Relaxed structures: Pd7CuAs2

In Pd7CuAs2, one As atom in 6 was replaced by Si, Ge or Pb. All runs used one cell of 30 atoms, in which the atoms and the lattice relaxed.

Si substituting for As in Pd7CuAs2 (I4/mmm), 1 in 6, relaxed in r2SCAN:
{"group": "Fmm2", "cell": {"a": 5.627, "b": 16.88, "c": 19.637}, "sites": [["As", "4a", 0, 0, 0.8291], ["As", "8c", 0, 0.1666, 0.3311], ["As", "8c", 0, 0.1673, 0.6683], ["Cu", "4a", 0, 0, 0.5011], ["Cu", "8c", 0, 0.1651, 0.0005], ["Pd", "4a", 0, 0, 0.0008], ["Pd", "8b", 0.25, 0.25, 0.0942], ["Pd", "8b", 0.25, 0.25, 0.25], ["Pd", "8b", 0.25, 0.25, 0.4055], ["Pd", "8c", 0, 0.1643, 0.5003], ["Pd", "16e", 0.2465, 0.0823, 0.2476], ["Pd", "16e", 0.2466, 0.0819, 0.0986], ["Pd", "16e", 0.2493, 0.0829, 0.9037], ["Si", "4a", 0, 0, 0.1698]]}

Si substituting for As in Pd7CuAs2 (I4/mmm), 1 in 6, relaxed in PBEsol (doubtful: it relaxed to a cell whose proportions differ from the given one's by over 8%):
{"group": "Fmm2", "cell": {"a": 5.588, "b": 16.758, "c": 19.484}, "sites": [["As", "4a", 0, 0, 0.829], ["As", "8c", 0, 0.1666, 0.3308], ["As", "8c", 0, 0.1672, 0.6686], ["Cu", "4a", 0, 0, 0.5011], ["Cu", "8c", 0, 0.1653, 0.0005], ["Pd", "4a", 0, 0, 0.0008], ["Pd", "8b", 0.25, 0.25, 0.0944], ["Pd", "8b", 0.25, 0.25, 0.25], ["Pd", "8b", 0.25, 0.25, 0.4054], ["Pd", "8c", 0, 0.1646, 0.5003], ["Pd", "16e", 0.247, 0.0824, 0.2479], ["Pd", "16e", 0.247, 0.0821, 0.0982], ["Pd", "16e", 0.2494, 0.0829, 0.9037], ["Si", "4a", 0, 0, 0.1699]]}

Ge substituting for As in Pd7CuAs2 (I4/mmm), 1 in 6, relaxed in r2SCAN:
{"group": "Fmm2", "cell": {"a": 5.634, "b": 16.899, "c": 19.725}, "sites": [["As", "4a", 0, 0, 0.1692], ["As", "8c", 0, 0.1659, 0.3315], ["As", "8c", 0, 0.1664, 0.669], ["Cu", "4a", 0, 0, 0.4995], ["Cu", "8c", 0, 0.1665, 0.9998], ["Ge", "4a", 0, 0, 0.8301], ["Pd", "4a", 0, 0, 0.9996], ["Pd", "8b", 0.25, 0.25, 0.0958], ["Pd", "8b", 0.25, 0.25, 0.2504], ["Pd", "8b", 0.25, 0.25, 0.4044], ["Pd", "8c", 0, 0.1671, 0.5003], ["Pd", "16e", 0.2494, 0.0832, 0.9043], ["Pd", "16e", 0.2499, 0.0833, 0.7501], ["Pd", "16e", 0.25, 0.0833, 0.0954]]}

Ge substituting for As in Pd7CuAs2 (I4/mmm), 1 in 6, relaxed in PBEsol (doubtful: it relaxed to a cell whose proportions differ from the given one's by over 8%):
{"group": "Fmm2", "cell": {"a": 5.595, "b": 16.775, "c": 19.576}, "sites": [["As", "4a", 0, 0, 0.8306], ["As", "8c", 0, 0.1658, 0.6688], ["As", "8c", 0, 0.1665, 0.3307], ["Cu", "4a", 0, 0, 0.5004], ["Cu", "8c", 0, 0.1665, 0.0002], ["Ge", "4a", 0, 0, 0.1701], ["Pd", "4a", 0, 0, 0.0004], ["Pd", "8b", 0.25, 0.25, 0.0957], ["Pd", "8b", 0.25, 0.25, 0.2495], ["Pd", "8b", 0.25, 0.25, 0.4042], ["Pd", "8c", 0, 0.1671, 0.4998], ["Pd", "16e", 0.2496, 0.0833, 0.0955], ["Pd", "16e", 0.2499, 0.0834, 0.7501], ["Pd", "16e", 0.25, 0.0833, 0.9046]]}

Pb substituting for As in Pd7CuAs2 (I4/mmm), 1 in 6, relaxed in r2SCAN:
{"group": "Fmm2", "cell": {"a": 5.623, "b": 16.893, "c": 20.291}, "sites": [["As", "4a", 0, 0, 0.8379], ["As", "8c", 0, 0.1594, 0.6685], ["As", "8c", 0, 0.1684, 0.3305], ["Cu", "4a", 0, 0, 0.4973], ["Cu", "8c", 0, 0.1687, 0.9986], ["Pb", "4a", 0, 0, 0.1707], ["Pd", "4a", 0, 0, 0.9983], ["Pd", "8b", 0.25, 0.25, 0.0998], ["Pd", "8b", 0.25, 0.25, 0.2468], ["Pd", "8b", 0.25, 0.25, 0.4015], ["Pd", "8c", 0, 0.1758, 0.4982], ["Pd", "16e", 0.2412, 0.0859, 0.7595], ["Pd", "16e", 0.2444, 0.0863, 0.5854], ["Pd", "16e", 0.2469, 0.085, 0.4071]]}

Pb substituting for As in Pd7CuAs2 (I4/mmm), 1 in 6, relaxed in PBEsol (doubtful: it relaxed to a cell whose proportions differ from the given one's by over 8%):
{"group": "Fmm2", "cell": {"a": 5.574, "b": 16.732, "c": 20.202}, "sites": [["As", "4a", 0, 0, 0.8379], ["As", "8c", 0, 0.1584, 0.6688], ["As", "8c", 0, 0.1697, 0.3301], ["Cu", "4a", 0, 0, 0.4969], ["Cu", "8c", 0, 0.1687, 0.9987], ["Pb", "4a", 0, 0, 0.171], ["Pd", "4a", 0, 0, 0.9978], ["Pd", "8b", 0.25, 0.25, 0.0998], ["Pd", "8b", 0.25, 0.25, 0.246], ["Pd", "8b", 0.25, 0.25, 0.4023], ["Pd", "8c", 0, 0.1753, 0.4985], ["Pd", "16e", 0.2417, 0.0858, 0.76], ["Pd", "16e", 0.2449, 0.086, 0.5852], ["Pd", "16e", 0.2466, 0.0853, 0.4068]]}
